Relaxed structures: KBiHf2O6

In KBiHf2O6, every Hf atom was replaced by Ti, Ge, Zr or Pb. Each began in the structure of KBiHf2O6, and the atoms and the lattice relaxed within its symmetry.

KBiHf2O6 (I-42m), unstable to distortion according to a learned potential, relaxed in LDA+U (our DFT code):
{"group": "I-42m", "cell": {"a": 5.616, "c": 8.262}, "sites": [["Bi", "2b", 0, 0, 0.5], ["Hf", "4d", 0, 0.5, 0.25], ["K", "2a", 0, 0, 0], ["O", "4c", 0, 0.5, 0], ["O", "8i", 0.1865, 0.1865, 0.7236]]}

KBiHf2O6 (I-42m), unstable to distortion according to a learned potential, relaxed in r2SCAN+rVV10 (our DFT code):
{"group": "I-42m", "cell": {"a": 5.673, "c": 8.317}, "sites": [["Bi", "2b", 0, 0, 0.5], ["Hf", "4d", 0, 0.5, 0.25], ["K", "2a", 0, 0, 0], ["O", "4c", 0, 0.5, 0], ["O", "8i", 0.1875, 0.1875, 0.7237]]}

KBiTi2O6 (I-42m), unstable to distortion according to a learned potential, relaxed in r2SCAN (our DFT code):
{"group": "I-42m", "cell": {"a": 5.455, "c": 7.896}, "sites": [["Bi", "2b", 0, 0, 0.5], ["K", "2a", 0, 0, 0], ["O", "4c", 0, 0.5, 0], ["O", "8i", 0.205, 0.205, 0.7316], ["Ti", "4d", 0, 0.5, 0.25]]}

KBiTi2O6 (I-42m), unstable to distortion according to a learned potential, relaxed in LDA+U (our DFT code):
{"group": "I-42m", "cell": {"a": 5.396, "c": 7.842}, "sites": [["Bi", "2b", 0, 0, 0.5], ["K", "2a", 0, 0, 0], ["O", "4c", 0, 0.5, 0], ["O", "8i", 0.2023, 0.2023, 0.732], ["Ti", "4d", 0, 0.5, 0.25]]}

KBiTi2O6 (I-42m), unstable to distortion according to a learned potential, relaxed in r2SCAN+rVV10 (our DFT code):
{"group": "I-42m", "cell": {"a": 5.439, "c": 7.881}, "sites": [["Bi", "2b", 0, 0, 0.5], ["K", "2a", 0, 0, 0], ["O", "4c", 0, 0.5, 0], ["O", "8i", 0.2048, 0.2048, 0.7319], ["Ti", "4d", 0, 0.5, 0.25]]}

KBiGe2O6 (I-42m), unstable to distortion according to a learned potential, relaxed in PBEsol (VASP):
{"group": "I-42m", "cell": {"a": 5.315, "c": 7.768}, "sites": [["Bi", "2b", 0, 0, 0.5], ["Ge", "4d", 0, 0.5, 0.25], ["K", "2a", 0, 0, 0], ["O", "4c", 0, 0.5, 0], ["O", "8i", 0.2109, 0.2109, 0.7374]]}

KBiGe2O6 (I-42m), unstable to distortion according to a learned potential, relaxed in LDA+U (our DFT code):
{"group": "I-42m", "cell": {"a": 5.261, "c": 7.674}, "sites": [["Bi", "2b", 0, 0, 0.5], ["Ge", "4d", 0, 0.5, 0.25], ["K", "2a", 0, 0, 0], ["O", "4c", 0, 0.5, 0], ["O", "8i", 0.2118, 0.2118, 0.7384]]}

KBiGe2O6 (I-42m), unstable to distortion according to a learned potential, relaxed in r2SCAN+rVV10 (our DFT code):
{"group": "I-42m", "cell": {"a": 5.301, "c": 7.695}, "sites": [["Bi", "2b", 0, 0, 0.5], ["Ge", "4d", 0, 0.5, 0.25], ["K", "2a", 0, 0, 0], ["O", "4c", 0, 0.5, 0], ["O", "8i", 0.2146, 0.2146, 0.7382]]}

KBiZr2O6 (I-42m), unstable to distortion according to a learned potential, relaxed in PBEsol (VASP):
{"group": "I-42m", "cell": {"a": 5.698, "c": 8.384}, "sites": [["Bi", "2b", 0, 0, 0.5], ["K", "2a", 0, 0, 0], ["O", "4c", 0, 0.5, 0], ["O", "8i", 0.1856, 0.1856, 0.7216], ["Zr", "4d", 0, 0.5, 0.25]]}

KBiZr2O6 (I-42m), unstable to distortion according to a learned potential, relaxed in LDA+U (our DFT code):
{"group": "I-42m", "cell": {"a": 5.64, "c": 8.324}, "sites": [["Bi", "2b", 0, 0, 0.5], ["K", "2a", 0, 0, 0], ["O", "4c", 0, 0.5, 0], ["O", "8i", 0.1841, 0.1841, 0.722], ["Zr", "4d", 0, 0.5, 0.25]]}

KBiZr2O6 (I-42m), unstable to distortion according to a learned potential, relaxed in r2SCAN+rVV10 (our DFT code):
{"group": "I-42m", "cell": {"a": 5.703, "c": 8.384}, "sites": [["Bi", "2b", 0, 0, 0.5], ["K", "2a", 0, 0, 0], ["O", "4c", 0, 0.5, 0], ["O", "8i", 0.185, 0.185, 0.7219], ["Zr", "4d", 0, 0.5, 0.25]]}

KBiPb2O6 (I-42m), unstable to distortion according to a learned potential, relaxed in PBEsol (VASP):
{"group": "I-42m", "cell": {"a": 5.842, "c": 8.638}, "sites": [["Bi", "2b", 0, 0, 0.5], ["K", "2a", 0, 0, 0], ["O", "4c", 0, 0.5, 0], ["O", "8i", 0.1748, 0.1748, 0.7153], ["Pb", "4d", 0, 0.5, 0.25]]}

KBiPb2O6 (I-42m), unstable to distortion according to a learned potential, relaxed in LDA+U (our DFT code):
{"group": "I-42m", "cell": {"a": 5.769, "c": 8.561}, "sites": [["Bi", "2b", 0, 0, 0.5], ["K", "2a", 0, 0, 0], ["O", "4c", 0, 0.5, 0], ["O", "8i", 0.1738, 0.1738, 0.717], ["Pb", "4d", 0, 0.5, 0.25]]}

KBiPb2O6 (I-42m), unstable to distortion according to a learned potential, relaxed in r2SCAN+rVV10 (our DFT code):
{"group": "I-42m", "cell": {"a": 5.818, "c": 8.59}, "sites": [["Bi", "2b", 0, 0, 0.5], ["K", "2a", 0, 0, 0], ["O", "4c", 0, 0.5, 0], ["O", "8i", 0.1758, 0.1758, 0.7167], ["Pb", "4d", 0, 0.5, 0.25]]}

KBiGe2O6 (I-42m), held on the lattice of KBiHf2O6, relaxed in r2SCAN (our DFT code):
{"group": "I-42m", "cell": {"a": 5.693, "c": 8.33}, "sites": [["Bi", "2b", 0, 0, 0.5], ["Ge", "4d", 0, 0.5, 0.25], ["K", "2a", 0, 0, 0], ["O", "4c", 0, 0.5, 0], ["O", "8i", 0.2059, 0.2059, 0.7293]]}

KBiGe2O6 (I-42m), held on the lattice of KBiHf2O6, relaxed in PBEsol (VASP):
{"group": "I-42m", "cell": {"a": 5.66, "c": 8.295}, "sites": [["Bi", "2b", 0, 0, 0.5], ["Ge", "4d", 0, 0.5, 0.25], ["K", "2a", 0, 0, 0], ["O", "4c", 0, 0.5, 0], ["O", "8i", 0.2043, 0.2043, 0.7295]]}

KBiGe2O6 (I-42m), held on the lattice of KBiHf2O6, relaxed in LDA+U (our DFT code):
{"group": "I-42m", "cell": {"a": 5.616, "c": 8.262}, "sites": [["Bi", "2b", 0, 0, 0.5], ["Ge", "4d", 0, 0.5, 0.25], ["K", "2a", 0, 0, 0], ["O", "4c", 0, 0.5, 0], ["O", "8i", 0.2045, 0.2045, 0.73]]}

KBiGe2O6 (I-42m), held on the lattice of KBiHf2O6, relaxed in r2SCAN+rVV10 (our DFT code):
{"group": "I-42m", "cell": {"a": 5.673, "c": 8.317}, "sites": [["Bi", "2b", 0, 0, 0.5], ["Ge", "4d", 0, 0.5, 0.25], ["K", "2a", 0, 0, 0], ["O", "4c", 0, 0.5, 0], ["O", "8i", 0.2062, 0.2062, 0.7299]]}
